Relaxed structures: Mg2Zn

The outermost plane of Mg on both faces of a (001) film of Mg2Zn was replaced by Ag, Cd or In. The film has 12 atoms in its cell. They relaxed, at the in-plane lattice that an earlier step gave it.

A (001) film of Mg2Zn, about 14 Å thick, relaxed in PBEsol (VASP):
12
Lattice="3.1201 0 0 -1.5601 5.1573 0 0 0 25.8996" pbc="T T F"
Mg 0 0.223 6.544
Mg 1.56 2.499 7.86
Zn 0 4.682 8.774
Zn 0 1.258 9.95
Mg 1.56 3.498 10.883
Mg 1.56 0.696 12.254
Mg 0 3.103 13.646
Mg 0 0.301 15.016
Zn 1.56 2.542 15.949
Zn 0 4.274 17.126
Mg 0 1.3 18.04
Mg 1.56 3.576 19.356

A (001) film of Mg2Zn, about 14 Å thick, with Ag for the outermost Mg, relaxed in PBEsol (VASP):
12
Lattice="3.1201 0 0 -1.5601 5.1573 0 0 0 25.628" pbc="T T F"
Ag 0 0.461 7.023
Mg 1.56 2.722 7.41
Zn 0 4.619 8.871
Zn 0 1.428 9.705
Mg 1.56 3.483 10.839
Mg 1.56 0.708 12.05
Mg 0 3.091 13.578
Mg 0 0.317 14.789
Zn 1.56 2.372 15.923
Zn 0 4.337 16.757
Mg 0 1.078 18.218
Ag 1.56 3.338 18.605

A (001) film of Mg2Zn, about 14 Å thick, with Cd for the outermost Mg, relaxed in PBEsol (VASP):
12
Lattice="3.1201 0 0 -1.5601 5.1573 0 0 0 25.628" pbc="T T F"
Cd 0 0.315 6.563
Mg 1.56 2.573 7.593
Zn 0 4.629 8.769
Zn 0 1.321 9.754
Mg 1.56 3.472 10.79
Mg 1.56 0.696 12.081
Mg 0 3.104 13.547
Mg 0 0.327 14.838
Zn 1.56 2.479 15.874
Zn 0 4.328 16.859
Mg 0 1.227 18.035
Cd 1.56 3.484 19.065

A (001) film of Mg2Zn, about 14 Å thick, with In for the outermost Mg, relaxed in PBEsol (VASP):
12
Lattice="3.1201 0 0 -1.5601 5.1573 0 0 0 25.628" pbc="T T F"
In 0 0.505 6.735
Mg 1.56 2.87 7.667
Zn 0 4.779 9.098
Zn 0 1.584 9.697
Mg 1.56 3.527 10.967
Mg 1.56 0.761 12.018
Mg 0 3.038 13.61
Mg 0 0.272 14.661
Zn 1.56 2.215 15.931
Zn 0 4.177 16.53
Mg 0 0.93 17.961
In 1.56 3.295 18.893
